Relaxed structures: LaCuO2

Films of LaCuO2 with (10-10) faces were cut to different thicknesses. Each has the bulk's composition, and bare surfaces. The in-plane lattice was held at the bulk's, and all atoms relaxed.

The (10-10) surface of LaCuO2 (R-3m), 6.7 Å film, relaxed in PBE:
24
Lattice="3.8658 0 0 0 17.0333 0 0 0 18.5798" pbc="T T F"
O 1.933 6.95 6.303
Cu 1.933 5.186 6.435
O 1.933 3.357 6.533
O 0 13.441 6.591
Cu 0 11.631 6.94
La 1.933 14.375 7.174
O 0 9.893 7.275
La 0 2.825 7.637
La 1.933 8.553 7.579
O 1.933 1.642 8.917
Cu 1.933 16.88 9.149
O 1.933 15.031 9.226
Cu 0 5.831 9.431
O 0 7.68 9.353
O 0 4.035 9.663
La 1.933 2.853 10.943
La 0 14.158 11.001
O 1.933 12.818 11.305
La 0 8.336 11.406
Cu 1.933 11.08 11.64
O 0 2.321 12.047
O 1.933 9.27 11.989
Cu 0 0.492 12.145
O 0 15.762 12.277

The (10-10) surface of LaCuO2 (R-3m), 7.8 Å film, relaxed in PBE:
28
Lattice="3.8658 0 0 0 17.0333 0 0 0 19.6958" pbc="T T F"
O 1.933 4.109 6.561
La 1.933 14.53 6.577
Cu 1.933 5.895 6.762
O 1.933 7.627 6.981
O 0 13.547 7.186
La 0 3.163 7.465
Cu 0 11.805 7.879
O 1.933 1.706 8.129
Cu 1.933 16.999 8.419
O 0 10.216 8.589
O 1.933 15.144 8.727
La 1.933 8.7 8.83
O 0 3.841 9.676
Cu 0 5.678 9.848
La 0 14.194 9.848
O 0 7.514 10.02
La 1.933 2.656 10.865
O 1.933 13.244 10.969
O 0 1.14 11.107
Cu 1.933 11.389 11.276
O 1.933 9.649 11.567
Cu 0 16.584 11.817
La 0 8.193 12.231
O 0 14.842 12.51
O 1.933 3.729 12.715
Cu 1.933 5.461 12.934
O 1.933 7.247 13.135
La 1.933 13.859 13.119
